Crystal record: Al8P7As (R3)

This crystal was modelled from Ga8P7As (R3; itself made from GaP by substitution) by replacing Ga by Al.

Method
Structure relaxed by PBEsol in the program VASP. Also run on that structure: the hybrid HSE06@PBE (GPAW) and r2SCAN+D3(BJ) (GPAW). Relaxed separately: the machine-learned potential MACE-MPA-0.

Computing times, on virtual CPUs of a shared server
Method | k-points | One run
PBEsol (VASP) | 4×4×4 | not given
r2SCAN+D3(BJ) (GPAW) | 4×4×4 | 4.1 min on 4 CPUs
HSE06@PBE (GPAW) | 2×2×2 | 82 s on 2 CPUs
MACE-MPA-0 | n/a | under 1 s on 1 CPU
One run is the wall time to compute the 16-atom cell from scratch, at fixed geometry with those k-points, plus any analysis of its bands, orbitals and charges, which differs between methods.

The formation energy's elemental references include orthorhombic P.

Structure
The crystal is trigonal (R3). Its primitive cell in fractional coordinates:
a, b, c = 6.714, 6.714, 6.714 Å; α, β, γ = 89.93°, 89.93°, 89.93°
P 0.1441 0.6406 0.3585
P 0.3585 0.1441 0.6406
P 0.6406 0.3585 0.1441
P 0.8591 0.3599 0.6374
P 0.6374 0.8591 0.3599
P 0.3599 0.6374 0.8591
P 0.1416 0.1416 0.1416
Al 0.342 0.8413 0.1546
Al 0.1546 0.342 0.8413
Al 0.8413 0.1546 0.342
Al 0.6548 0.6548 0.6548
Al 0.6532 0.1681 0.8411
Al 0.8411 0.6532 0.1681
Al 0.1681 0.8411 0.6532
Al 0.3418 0.3418 0.3418
As 0.8619 0.8619 0.8619

Properties
Band gap (eV): PBEsol gives 0.90, HSE06@PBE gives 1.61, r2SCAN+D3(BJ) gives 1.34
Formation energy (eV/atom): PBEsol gives −0.421, MACE-MPA-0 gives −0.443
Volume per atom (Å³): PBEsol gives 18.91, MACE-MPA-0 gives 19.57
Bulk modulus (GPa): MACE-MPA-0 gives 81
Harmonic-mean electron mass (m_e): PBEsol gives 0.178
Harmonic-mean hole mass (m_e): PBEsol gives 0.30

In PBEsol the gap is direct; the valence edge is mainly P p and As p.

Stability
At 0 K, MACE-MPA-0 finds no imaginary vibration at the zone centre.